Ta2MoIr3Co6 (Pmmm)

The starting structure is that of TaCo3 (Pm-3m), with 1/3 of the Ta replaced by Mo and 1/3 of the Co replaced by Ir in one ordered arrangement.

The geometry is from r2SCAN (our DFT code, 500 eV cutoff) under symmetry constraints. Single-point runs followed with the hybrid HSE06 (our DFT code). Values from PBEsol (our DFT code) and the machine-learned potential PET-OMat-S follow a separate relaxation.

Computing times, on virtual CPUs of a shared AMD EPYC server
Method | k-points | One run
r2SCAN (our DFT code) | 9×9×3 | 91 s on 1 CPU
r2SCAN (GPAW) | 9×9×3 | not given
PBEsol (our DFT code) | 9×9×3 | 57 s on 1 CPU
r2SCAN+rVV10 (our DFT code) | 9×9×3 | 70 s on 1 CPU
HSE06 (our DFT code) | 9×9×3 | 56 s on 8 CPUs
HISS (our DFT code) | 9×9×3 | 69 s on 8 CPUs
PET-OMat-S | n/a | under 1 s on 1 CPU
PBEsol+DMFT (w2dynamics) | 10×10×4 | not given
One run is the wall time to compute the 12-atom cell from scratch, at fixed geometry with those k-points, plus any analysis of its bands, orbitals and charges, which differs between methods. DMFT's k-points and times are for primitive cells, which can have fewer atoms, and one run covers its bands and all the iterations of its loop.

The properties listed below are for a state with no moment on Co. HSE06 tends to make a metal's bands too wide and its moments too large, so a GGA is often nearer to measurement. The density of states is a broadened average over interpolated bands, and can be 20% or more from the value at the Fermi level itself. A review of the runs doubts the formation energy and density of states from r2SCAN (our DFT code), r2SCAN+rVV10 (our DFT code), HSE06 (our DFT code) and HISS (our DFT code), as a missing or small moment may come from starting with too little spin, or none.

data_Ta2MoIr3Co6
_symmetry_space_group_name_H-M 'Pmmm'
_symmetry_Int_Tables_number 47
_cell_length_a 3.695
_cell_length_b 3.712
_cell_length_c 11.11
_cell_angle_alpha 90
_cell_angle_beta 90
_cell_angle_gamma 90
loop_
_atom_site_label
_atom_site_fract_x
_atom_site_fract_y
_atom_site_fract_z
Co1 0.5 0 0
Co2 0.5 0.5 0.1594
Co3 0 0.5 0
Co4 0 0.5 0.3318
Mo1 0 0 0.5
Ta1 0 0 0.1559
Ir1 0.5 0 0.3266
Ir2 0.5 0.5 0.5

Property | Method and value
Formation energy (eV/atom) | r2SCAN gives −0.163, PBEsol gives −0.292, PET-OMat-S gives −0.271
Volume per atom (Å³) | r2SCAN gives 12.70, PBEsol gives 12.56, PET-OMat-S gives 13.02
Bulk modulus (GPa) | PET-OMat-S gives 249
Density of states within 0.4 eV of E_F (states/eV per atom) | r2SCAN gives 0.71, HSE06 gives 0.46, PBEsol gives 0.83

It has no band gap in r2SCAN, and the states at the Fermi level are mainly Co d. It has none in HSE06 or HISS either. Dynamical mean-field theory (PBEsol+DMFT in w2dynamics; U = 7.3 eV and J = 0.88 eV on Co d; U = 3.2 eV and J = 0.53 eV on Mo d) describes the paramagnet at 600 K. Such results depend on U and J. The paramagnet is a Fermi liquid. It has a mass enhancement of 1.4 and no large unscreened d moment.

At 0 K, PET-OMat-S finds no imaginary vibration in a supercell of 48 atoms.